Relaxed structures: TiNiAl4

Shear strain was applied to TiNiAl4 between [100] and [001]. The strain is the decrease of the right angle between them, in hundredths of a radian. Indices refer to the conventional cell of the ordered crystal (Amm2). Only the atoms relaxed in the strained cells.

TiNiAl4 (Amm2), relaxed in r2SCAN+rVV10 (VASP):
{"group": "Amm2", "cell": {"a": 3.828, "b": 3.918, "c": 11.462}, "sites": [["Al", "2a", 0, 0, 0.5104], ["Al", "2b", 0.5, 0, 0.0083], ["Al", "2b", 0.5, 0, 0.3235], ["Al", "2b", 0.5, 0, 0.6712], ["Ni", "2a", 0, 0, 0.1475], ["Ti", "2a", 0, 0, 0.839]]}

TiNiAl4 (Amm2), relaxed in PBE (CP2K):
{"group": "Amm2", "cell": {"a": 3.855, "b": 3.95, "c": 11.597}, "sites": [["Al", "2a", 0, 0, 0.5099], ["Al", "2b", 0.5, 0, 0.0084], ["Al", "2b", 0.5, 0, 0.323], ["Al", "2b", 0.5, 0, 0.6712], ["Ni", "2a", 0, 0, 0.1479], ["Ti", "2a", 0, 0, 0.8396]]}

TiNiAl4 (Amm2), +1.5% shear strain between [100] and [001], relaxed in PBEsol (VASP):
{"group": "Cm", "cell": {"a": 11.504, "b": 3.922, "c": 3.82, "beta": 90.86}, "sites": [["Al", "2a", 0.0083, 0, 0.4999], ["Al", "2a", 0.0099, 0.5, 0.9993], ["Al", "2a", 0.1716, 0.5, 0.5009], ["Al", "2a", 0.3231, 0, 0.4979], ["Ni", "2a", 0.1477, 0, 0.0026], ["Ti", "2a", 0.3395, 0.5, 0.9994]]}

TiNiAl4 (Amm2), +1.5% shear strain between [100] and [001], relaxed in r2SCAN+rVV10 (VASP):
{"group": "Cm", "cell": {"a": 11.463, "b": 3.918, "c": 3.828, "beta": 90.86}, "sites": [["Al", "2a", 0.0083, 0, 0.4999], ["Al", "2a", 0.0104, 0.5, 0.9992], ["Al", "2a", 0.1712, 0.5, 0.5008], ["Al", "2a", 0.3235, 0, 0.4982], ["Ni", "2a", 0.1475, 0, 0.0024], ["Ti", "2a", 0.3391, 0.5, 0.9995]]}

TiNiAl4 (Amm2), +1.5% shear strain between [100] and [001], relaxed in PBE (CP2K):
{"group": "Cm", "cell": {"a": 11.597, "b": 3.95, "c": 3.855, "beta": 90.86}, "sites": [["Al", "2a", 0.0084, 0, 0.4998], ["Al", "2a", 0.0099, 0.5, 0.9994], ["Al", "2a", 0.1712, 0.5, 0.5009], ["Al", "2a", 0.323, 0, 0.4983], ["Ni", "2a", 0.1478, 0, 0.0019], ["Ti", "2a", 0.3396, 0.5, 0.9996]]}

TiNiAl4 (Amm2), +3% shear strain between [100] and [001], relaxed in PBEsol (VASP):
{"group": "Cm", "cell": {"a": 11.505, "b": 3.922, "c": 3.82, "beta": 91.72}, "sites": [["Al", "2a", 0.0083, 0, 0.4998], ["Al", "2a", 0.0098, 0.5, 0.9986], ["Al", "2a", 0.1716, 0.5, 0.5017], ["Al", "2a", 0.3232, 0, 0.4959], ["Ni", "2a", 0.1475, 0, 0.0053], ["Ti", "2a", 0.3396, 0.5, 0.9987]]}

TiNiAl4 (Amm2), +3% shear strain between [100] and [001], relaxed in r2SCAN+rVV10 (VASP):
{"group": "Cm", "cell": {"a": 11.464, "b": 3.918, "c": 3.829, "beta": 91.72}, "sites": [["Al", "2a", 0.0084, 0, 0.4998], ["Al", "2a", 0.0104, 0.5, 0.9984], ["Al", "2a", 0.1712, 0.5, 0.5016], ["Al", "2a", 0.3235, 0, 0.4963], ["Ni", "2a", 0.1474, 0, 0.0049], ["Ti", "2a", 0.3391, 0.5, 0.999]]}

TiNiAl4 (Amm2), +3% shear strain between [100] and [001], relaxed in PBE (CP2K):
{"group": "Cm", "cell": {"a": 11.598, "b": 3.95, "c": 3.855, "beta": 91.72}, "sites": [["Al", "2a", 0.0084, 0, 0.4997], ["Al", "2a", 0.0098, 0.5, 0.9987], ["Al", "2a", 0.1713, 0.5, 0.5018], ["Al", "2a", 0.3231, 0, 0.4965], ["Ni", "2a", 0.1477, 0, 0.0044], ["Ti", "2a", 0.3397, 0.5, 0.999]]}

TiNiAl4 (Amm2), +4.5% shear strain between [100] and [001], relaxed in PBEsol (VASP):
{"group": "Cm", "cell": {"a": 11.506, "b": 3.922, "c": 3.821, "beta": 92.58}, "sites": [["Al", "2a", 0.0084, 0, 0.4998], ["Al", "2a", 0.0098, 0.5, 0.998], ["Al", "2a", 0.1716, 0.5, 0.5025], ["Al", "2a", 0.3233, 0, 0.4937], ["Ni", "2a", 0.1473, 0, 0.0081], ["Ti", "2a", 0.3397, 0.5, 0.998]]}

TiNiAl4 (Amm2), +4.5% shear strain between [100] and [001], relaxed in r2SCAN+rVV10 (VASP):
{"group": "Cm", "cell": {"a": 11.465, "b": 3.918, "c": 3.829, "beta": 92.58}, "sites": [["Al", "2a", 0.0084, 0, 0.4997], ["Al", "2a", 0.0104, 0.5, 0.9976], ["Al", "2a", 0.1712, 0.5, 0.5023], ["Al", "2a", 0.3236, 0, 0.4943], ["Ni", "2a", 0.1471, 0, 0.0078], ["Ti", "2a", 0.3393, 0.5, 0.9983]]}

TiNiAl4 (Amm2), +4.5% shear strain between [100] and [001], relaxed in PBE (CP2K):
{"group": "Cm", "cell": {"a": 11.6, "b": 3.95, "c": 3.856, "beta": 92.58}, "sites": [["Al", "2a", 0.0085, 0, 0.4995], ["Al", "2a", 0.0098, 0.5, 0.9978], ["Al", "2a", 0.1713, 0.5, 0.5023], ["Al", "2a", 0.3232, 0, 0.4942], ["Ni", "2a", 0.1473, 0, 0.008], ["Ti", "2a", 0.3398, 0.5, 0.9981]]}
